Relaxed structures: CoAl3

One point defect at a time was put into CoAl3: Al vacancy (13-fold site); Co vacancy. The perfect cell has 32 atoms. Its lattice was held, and the atoms relaxed.

A neutral Al vacancy (13-fold site) in CoAl3 (P4/mmm), 32-atom cell, relaxed in PBE (VASP):
{"group": "I4mm", "cell": {"a": 7.79, "c": 14.96}, "sites": [["Al", "2a", 0, 0, 0.3975], ["Al", "2a", 0, 0, 0.6034], ["Al", "2a", 0, 0, 0.9002], ["Al", "4b", 0, 0.5, 0.1001], ["Al", "4b", 0, 0.5, 0.4004], ["Al", "8c", 0.2432, 0.2432, 0.1014], ["Al", "8c", 0.2494, 0.2494, 0.8986], ["Al", "8d", 0, 0.2488, 0.7511], ["Al", "8d", 0, 0.2519, 0.2482], ["Co", "8d", 0, 0.2476, 0.5003], ["Co", "8d", 0, 0.2493, 0.9993]]}

A neutral Co vacancy in CoAl3 (P4/mmm), 32-atom cell, relaxed in PBE (VASP):
{"group": "I4/mmm", "cell": {"a": 7.79, "c": 14.96}, "sites": [["Al", "4d", 0, 0.5, 0.25], ["Al", "4e", 0, 0, 0.2413], ["Al", "8f", 0.25, 0.25, 0.25], ["Al", "16n", 0, 0.2458, 0.096], ["Al", "16n", 0, 0.2492, 0.3961], ["Co", "2b", 0, 0, 0.5], ["Co", "4c", 0, 0.5, 0], ["Co", "8h", 0.2442, 0.2442, 0.5]]}
